Relaxed structures: NaAg2AlF6

In NaAg2AlF6, every F atom was replaced by H, Cl or Br. Each began in the structure of NaAg2AlF6, and the atoms and the lattice relaxed within its symmetry.

NaAg2AlF6 (Fm-3m), unstable to distortion according to a learned potential, relaxed in PBEsol (GPAW):
{"group": "Fm-3m", "cell": {"a": 7.932}, "sites": [["Ag", "8c", 0.25, 0.25, 0.25], ["Al", "4b", 0, 0, 0.5], ["F", "24e", 0, 0, 0.2715], ["Na", "4a", 0, 0, 0]]}

NaAg2AlF6 (Fm-3m), unstable to distortion according to a learned potential, relaxed in r2SCAN (VASP):
{"group": "Fm-3m", "cell": {"a": 7.885}, "sites": [["Ag", "8c", 0.25, 0.25, 0.25], ["Al", "4b", 0, 0, 0.5], ["F", "24e", 0, 0, 0.2719], ["Na", "4a", 0, 0, 0]]}

NaAg2AlF6 (Fm-3m), unstable to distortion according to a learned potential, relaxed in MS-B86bl (VASP):
{"group": "Fm-3m", "cell": {"a": 8.105}, "sites": [["Ag", "8c", 0.25, 0.25, 0.25], ["Al", "4b", 0, 0, 0.5], ["F", "24e", 0, 0, 0.2749], ["Na", "4a", 0, 0, 0]]}

NaAg2AlH6 (Fm-3m), unstable to distortion according to a learned potential, relaxed in PBEsol (GPAW):
{"group": "Fm-3m", "cell": {"a": 7.427}, "sites": [["Ag", "8c", 0.25, 0.25, 0.25], ["Al", "4b", 0, 0, 0.5], ["H", "24e", 0, 0, 0.2674], ["Na", "4a", 0, 0, 0]]}

NaAg2AlH6 (Fm-3m), unstable to distortion according to a learned potential, relaxed in r2SCAN (VASP):
{"group": "Fm-3m", "cell": {"a": 7.488}, "sites": [["Ag", "8c", 0.25, 0.25, 0.25], ["Al", "4b", 0, 0, 0.5], ["H", "24e", 0, 0, 0.2703], ["Na", "4a", 0, 0, 0]]}

NaAg2AlH6 (Fm-3m), unstable to distortion according to a learned potential, relaxed in MS-B86bl (VASP):
{"group": "Fm-3m", "cell": {"a": 7.595}, "sites": [["Ag", "8c", 0.25, 0.25, 0.25], ["Al", "4b", 0, 0, 0.5], ["H", "24e", 0, 0, 0.2714], ["Na", "4a", 0, 0, 0]]}

NaAg2AlCl6 (Fm-3m), unstable to distortion according to a learned potential, relaxed in PBEsol (GPAW):
{"group": "Fm-3m", "cell": {"a": 9.682}, "sites": [["Ag", "8c", 0.25, 0.25, 0.25], ["Al", "4b", 0, 0, 0.5], ["Cl", "24e", 0, 0, 0.2641], ["Na", "4a", 0, 0, 0]]}

NaAg2AlCl6 (Fm-3m), unstable to distortion according to a learned potential, relaxed in r2SCAN (VASP):
{"group": "Fm-3m", "cell": {"a": 9.721}, "sites": [["Ag", "8c", 0.25, 0.25, 0.25], ["Al", "4b", 0, 0, 0.5], ["Cl", "24e", 0, 0, 0.2645], ["Na", "4a", 0, 0, 0]]}

NaAg2AlCl6 (Fm-3m), unstable to distortion according to a learned potential, relaxed in MS-B86bl (VASP):
{"group": "Fm-3m", "cell": {"a": 10.008}, "sites": [["Ag", "8c", 0.25, 0.25, 0.25], ["Al", "4b", 0, 0, 0.5], ["Cl", "24e", 0, 0, 0.2681], ["Na", "4a", 0, 0, 0]]}

NaAg2AlBr6 (Fm-3m), unstable to distortion according to a learned potential, relaxed in PBEsol (GPAW):
{"group": "Fm-3m", "cell": {"a": 10.323}, "sites": [["Ag", "8c", 0.25, 0.25, 0.25], ["Al", "4b", 0, 0, 0.5], ["Br", "24e", 0, 0, 0.2624], ["Na", "4a", 0, 0, 0]]}

NaAg2AlBr6 (Fm-3m), unstable to distortion according to a learned potential, relaxed in r2SCAN (VASP):
{"group": "Fm-3m", "cell": {"a": 10.388}, "sites": [["Ag", "8c", 0.25, 0.25, 0.25], ["Al", "4b", 0, 0, 0.5], ["Br", "24e", 0, 0, 0.2629], ["Na", "4a", 0, 0, 0]]}

NaAg2AlBr6 (Fm-3m), unstable to distortion according to a learned potential, relaxed in MS-B86bl (VASP):
{"group": "Fm-3m", "cell": {"a": 10.687}, "sites": [["Ag", "8c", 0.25, 0.25, 0.25], ["Al", "4b", 0, 0, 0.5], ["Br", "24e", 0, 0, 0.2665], ["Na", "4a", 0, 0, 0]]}
